Cu3AsSe4 (Pm)

This crystal was built from Cu3AsS4 (Pmn21) by rearranging the Cu and As atoms into a pattern of space group Pm, then replacing S by Se.

How was it computed?
We optimised the atoms and lattice with plane-wave r2SCAN in VASP, keeping the symmetry. We then ran the hybrid HSE06 (VASP) on the result. For comparison we relaxed it with PBEsol (VASP) and the machine-learned potential PET-OMat-S.

Computing times, on virtual CPUs of a shared Intel Xeon server
Method | k-points | One run
r2SCAN (VASP) | 7×10×7 | not given
r2SCAN (GPAW) | 7×10×7 | 6.9 min on 8 CPUs
PBEsol (VASP) | 7×10×7 | not given
HSE06 (VASP) | 6×8×6 | not given
PET-OMat-S | n/a | under 1 s on 1 CPU
One run is the wall time to compute the 8-atom cell from scratch, at fixed geometry with those k-points, plus any analysis of its bands, orbitals and charges, which differs between methods. HSE06 (VASP) takes its exact exchange from every second k-point along each axis.

A machine-learned potential finds that this structure, once disturbed, distorts and gains at least 8 meV per atom. HSE06 tends to make a metal's bands too wide and its moments too large, so a GGA is often nearer to measurement. The density of states is a broadened average over interpolated bands, and can be 20% or more from the value at the Fermi level itself.

Where are the atoms?
Monoclinic, Pm (No. 6), with a = 6.450 Å, b = 4.074 Å, c = 6.602 Å, β = 90.7°
Se 1a (0.384, 0, 0.176), 1a (0.852, 0, 0.838), 1b (0.385, 1/2, 0.666), 1b (0.875, 1/2, 0.306)
Cu 1a (0.019, 0, 0.166), 1a (0.478, 0, 0.834), 1b (0.500, 1/2, 0.323)
As 1b (0.001, 1/2, 0.655)

What does the calculation predict?
Property | r2SCAN | HSE06 | PBEsol | PET-OMat-S
Formation energy (eV/atom) | −0.133 | n/a | −0.075 | −0.100
Volume per atom (Å³) | 21.68 | n/a | 21.25 | 22.32
Density of states at E_F (states/eV per atom) | 0.60 | 0.36 | 0.58 | n/a

It has no band gap in r2SCAN, and the states at the Fermi level are mainly Se p and Cu d. It has none in HSE06 either.

What is known of its stability?
At 0 K, PET-OMat-S finds it unstable against strain.